Relaxed structures: La2Sb

In La2Sb, every La atom was replaced by Ca or Ba. Each began in the structure of La2Sb, and the atoms and the lattice relaxed within its symmetry.

La2Sb (I4/mmm), relaxed in PBEsol (our DFT code):
{"group": "I4/mmm", "cell": {"a": 4.566, "c": 18.029}, "sites": [["La", "4c", 0, 0.5, 0], ["La", "4e", 0, 0, 0.3205], ["Sb", "4e", 0, 0, 0.1375]]}

La2Sb (I4/mmm), relaxed in PW91 (SIESTA):
{"group": "I4/mmm", "cell": {"a": 4.684, "c": 18.301}, "sites": [["La", "4c", 0, 0.5, 0], ["La", "4e", 0, 0, 0.3214], ["Sb", "4e", 0, 0, 0.1384]]}

Ca2Sb (I4/mmm), relaxed in r2SCAN (our DFT code):
{"group": "I4/mmm", "cell": {"a": 4.765, "c": 16.697}, "sites": [["Ca", "4c", 0, 0.5, 0], ["Ca", "4e", 0, 0, 0.3249], ["Sb", "4e", 0, 0, 0.1355]]}

Ca2Sb (I4/mmm), relaxed in PW91 (SIESTA):
{"group": "I4/mmm", "cell": {"a": 4.768, "c": 16.751}, "sites": [["Ca", "4c", 0, 0.5, 0], ["Ca", "4e", 0, 0, 0.3254], ["Sb", "4e", 0, 0, 0.136]]}

Ba2Sb (I4/mmm), relaxed in PBEsol (our DFT code):
{"group": "I4/mmm", "cell": {"a": 5.114, "c": 18.769}, "sites": [["Ba", "4c", 0, 0.5, 0], ["Ba", "4e", 0, 0, 0.319], ["Sb", "4e", 0, 0, 0.133]]}

Ba2Sb (I4/mmm), relaxed in PW91 (SIESTA):
{"group": "I4/mmm", "cell": {"a": 5.208, "c": 19.028}, "sites": [["Ba", "4c", 0, 0.5, 0], ["Ba", "4e", 0, 0, 0.32], ["Sb", "4e", 0, 0, 0.1338]]}

Ca2Sb (I4/mmm), held on the lattice of La2Sb, relaxed in PBEsol (our DFT code):
{"group": "I4/mmm", "cell": {"a": 4.566, "c": 18.028}, "sites": [["Ca", "4c", 0, 0.5, 0], ["Ca", "4e", 0, 0, 0.3255], ["Sb", "4e", 0, 0, 0.1336]]}

Ca2Sb (I4/mmm), held on the lattice of La2Sb, relaxed in r2SCAN (our DFT code):
{"group": "I4/mmm", "cell": {"a": 4.652, "c": 18.311}, "sites": [["Ca", "4c", 0, 0.5, 0], ["Ca", "4e", 0, 0, 0.3274], ["Sb", "4e", 0, 0, 0.1333]]}

Ca2Sb (I4/mmm), held on the lattice of La2Sb, relaxed in PW91 (SIESTA):
{"group": "I4/mmm", "cell": {"a": 4.683, "c": 18.304}, "sites": [["Ca", "4c", 0, 0.5, 0], ["Ca", "4e", 0, 0, 0.3266], ["Sb", "4e", 0, 0, 0.1341]]}
